Relaxed structures: Ga2S2Te

In Ga2S2Te, one Ga atom in 16 was replaced by Na or Hf. All runs used one cell of 40 atoms, in which the atoms and the lattice relaxed.

Na substituting for Ga in Ga2S2Te (I41md), 1 in 16, relaxed in HSE06:
40
Lattice="7.237 7.2825 0.1202 -7.237 7.2825 0.1202 0 7.4542 10.4972" pbc="T T T"
Ga 0 5.894 0.124
Te -3.677 10.93 1.234
Te 3.677 10.93 1.234
S 0 5.367 2.33
S 0 9.256 2.433
S 0 12.644 2.397
S 0 1.973 2.636
Ga -1.561 3.613 2.739
Ga 1.561 3.613 2.739
Ga -1.597 10.976 2.725
Ga 1.597 10.976 2.725
Te -3.724 7.421 3.706
Te 3.724 7.421 3.706
S -1.893 10.998 5.022
S 1.893 10.998 5.022
S -5.28 11.08 5.135
S 5.28 11.08 5.135
Ga -3.623 9.425 5.314
Ga 3.623 9.425 5.314
Ga -3.559 12.648 5.366
Ga 3.559 12.648 5.366
Te 0 7.334 6.209
Te 0 13.986 6.846
S -3.529 9.079 7.593
S 3.529 9.079 7.593
S -3.602 12.911 7.667
S 3.602 12.911 7.667
Ga -5.293 14.552 7.996
Ga 5.293 14.552 7.996
Ga -2.218 14.692 8.186
Ga 2.218 14.692 8.186
Te 0 11.81 8.514
Te 0 18.372 8.987
S -5.415 14.494 10.215
S 5.415 14.494 10.215
S -1.748 14.869 10.415
S 1.748 14.869 10.415
Na 0 9.141 10.495
Ga 0 16.475 10.638
Ga 0 20.433 10.583

Na substituting for Ga in Ga2S2Te (I41md), 1 in 16, relaxed in PBEsol:
40
Lattice="7.1502 7.1404 0.0973 -7.1502 7.1404 0.0973 0 7.2792 10.2903" pbc="T T T"
Ga 0 8.83 0.12
Te -3.625 10.684 1.126
Te 3.625 10.684 1.126
S 0 5.219 2.265
S 0 9.014 2.41
S 0 12.433 2.374
Ga -1.545 3.467 2.675
Ga 1.545 3.467 2.675
Ga -1.577 10.745 2.652
Ga 1.577 10.745 2.652
S 0 16.083 2.82
Te -3.654 7.273 3.54
Te 3.654 7.273 3.54
S -1.837 10.782 4.939
S 1.837 10.782 4.939
S -5.259 10.85 5.04
S 5.259 10.85 5.04
Ga -3.577 9.228 5.197
Ga 3.577 9.228 5.197
Ga -3.528 12.404 5.228
Ga 3.528 12.404 5.228
Te 0 7.191 6.044
Te 0 13.751 6.577
S -3.483 8.944 7.473
S 3.483 8.944 7.473
S -3.563 12.615 7.523
S 3.563 12.615 7.523
Ga -5.228 14.271 7.834
Ga 5.228 14.271 7.834
Ga -2.179 14.403 7.991
Ga 2.179 14.403 7.991
Te 0 11.512 8.188
Te 0 18.003 8.743
S -5.319 14.232 10.056
S 5.319 14.232 10.056
S -1.753 14.52 10.222
S 1.753 14.52 10.222
Na 0 9.031 10.258
Ga 0 12.996 10.343
Ga 0 20.042 10.37

Na substituting for Ga in Ga2S2Te (I41md), 1 in 16, relaxed in r2SCAN:
40
Lattice="7.215 7.2357 0.0993 -7.215 7.2357 0.0993 0 7.3777 10.4021" pbc="T T T"
Ga 0 5.833 0.099
Te -3.662 10.86 1.168
Te 3.662 10.86 1.168
S 0 5.32 2.304
S 0 9.175 2.407
S 0 12.577 2.379
S 0 1.91 2.584
Ga -1.554 3.557 2.695
Ga 1.554 3.557 2.695
Ga -1.592 10.899 2.677
Ga 1.592 10.899 2.677
Te -3.697 7.343 3.635
Te 3.697 7.343 3.635
S -1.885 10.91 4.968
S 1.885 10.91 4.968
S -5.288 10.977 5.07
S 5.288 10.977 5.07
Ga -3.615 9.339 5.251
Ga 3.615 9.339 5.251
Ga -3.566 12.543 5.296
Ga 3.566 12.543 5.296
Te 0 7.301 6.147
Te 0 13.886 6.714
S -3.527 9.026 7.531
S 3.527 9.026 7.531
S -3.603 12.802 7.59
S 3.603 12.802 7.59
Ga -5.275 14.457 7.92
Ga 5.275 14.457 7.92
Ga -2.209 14.58 8.083
Ga 2.209 14.58 8.083
Te 0 11.679 8.38
Te 0 18.239 8.876
S -5.392 14.408 10.136
S 5.392 14.408 10.136
Na 0 9.122 10.334
S -1.75 14.732 10.31
S 1.75 14.732 10.31
Ga 0 16.333 10.521
Ga 0 20.305 10.48

Hf substituting for Ga in Ga2S2Te (I41md), 1 in 16, spin-polarized, relaxed in HSE06:
40
Lattice="7.1697 7.2255 0.0756 -7.1697 7.2255 0.0756 0 7.3341 10.4584" pbc="T T T"
Hf 0 1.501 0.045
Ga 0 5.687 0.119
Te -3.625 10.845 1.122
Te 3.625 10.845 1.122
S 0 2.038 2.406
S 0 5.427 2.406
S 0 9.142 2.355
S 0 12.54 2.378
Ga -1.6 3.723 2.718
Ga 1.6 3.723 2.718
Ga -1.598 10.835 2.688
Ga 1.598 10.835 2.688
Te -3.668 7.317 3.678
Te 3.668 7.317 3.678
S -1.842 10.86 4.978
S 1.842 10.86 4.978
S -5.237 10.963 5.073
S 5.237 10.963 5.073
Ga -3.583 9.308 5.299
Ga 3.583 9.308 5.299
Ga -3.486 12.51 5.321
Ga 3.486 12.51 5.321
Te 0 7.227 6.234
Te 0 14.693 6.324
S -3.533 8.965 7.573
S 3.533 8.965 7.573
S -3.477 12.773 7.608
S 3.477 12.773 7.608
Ga -5.145 14.402 7.885
Ga 5.145 14.402 7.885
Ga -1.974 14.55 7.943
Ga 1.974 14.55 7.943
Te 0 11.106 8.904
Te 0 18.15 8.89
S -5.394 14.387 10.19
S 5.394 14.387 10.19
S -1.71 14.599 10.238
S 1.71 14.599 10.238
Ga 0 16.179 10.524
Ga 0 20.081 10.552

Hf substituting for Ga in Ga2S2Te (I41md), 1 in 16, spin-polarized, relaxed in PBEsol (doubtful):
40
Lattice="7.0563 7.0946 0.0443 -7.0563 7.0946 0.0443 0 7.1583 10.2431" pbc="T T T"
Hf 0 1.447 0.122
Ga 0 5.568 0.084
Te -3.582 10.614 0.966
Te 3.582 10.614 0.966
S 0 8.925 2.297
S 0 12.359 2.318
S 0 5.366 2.375
S 0 1.902 2.474
Ga -1.583 3.664 2.647
Ga 1.583 3.664 2.647
Ga -1.583 10.632 2.588
Ga 1.583 10.632 2.588
Te -3.583 7.155 3.509
Te 3.583 7.155 3.509
S -1.779 10.656 4.878
S 1.779 10.656 4.878
S -5.211 10.732 4.972
S 5.211 10.732 4.972
Ga -3.524 9.117 5.166
Ga 3.524 9.117 5.166
Ga -3.452 12.267 5.178
Ga 3.452 12.267 5.178
Te 0 7.035 5.993
Te 0 14.399 6.071
S -3.488 8.853 7.443
S 3.488 8.853 7.443
S -3.447 12.482 7.457
S 3.447 12.482 7.457
Ga -5.075 14.167 7.67
Ga 5.075 14.167 7.67
Ga -1.944 14.263 7.73
Ga 1.944 14.263 7.73
Te 0 17.777 8.563
Te 0 10.746 8.673
S -5.272 14.111 10
S 5.272 14.111 10
S -1.726 14.285 10.022
S 1.726 14.285 10.022
Ga 0 15.849 10.258
Ga 0 19.663 10.283

Hf substituting for Ga in Ga2S2Te (I41md), 1 in 16, spin-polarized, relaxed in r2SCAN:
40
Lattice="7.1481 7.1967 0.0702 -7.1481 7.1967 0.0702 0 7.2977 10.4013" pbc="T T T"
Hf 0 1.486 0.05
Ga 0 5.66 0.111
Te -3.608 10.802 1.09
Te 3.608 10.802 1.09
S 0 9.092 2.35
S 0 2.008 2.396
S 0 5.414 2.394
S 0 12.505 2.374
Ga -1.597 3.706 2.7
Ga 1.597 3.706 2.7
Ga -1.592 10.792 2.67
Ga 1.592 10.792 2.67
Te -3.651 7.281 3.634
Te 3.651 7.281 3.634
S -1.827 10.814 4.956
S 1.827 10.814 4.956
S -5.236 10.915 5.05
S 5.236 10.915 5.05
Ga -3.574 9.268 5.265
Ga 3.574 9.268 5.265
Ga -3.479 12.455 5.286
Ga 3.479 12.455 5.286
Te 0 7.209 6.171
Te 0 14.625 6.264
S -3.523 8.938 7.537
S 3.523 8.938 7.537
S -3.467 12.707 7.57
S 3.467 12.707 7.57
Ga -5.131 14.342 7.832
Ga 5.131 14.342 7.832
Ga -1.97 14.488 7.891
Ga 1.97 14.488 7.891
Te 0 11.037 8.838
Te 0 18.075 8.825
S -5.369 14.331 10.141
S 5.369 14.331 10.141
S -1.715 14.53 10.183
S 1.715 14.53 10.183
Ga 0 16.106 10.465
Ga 0 19.999 10.496
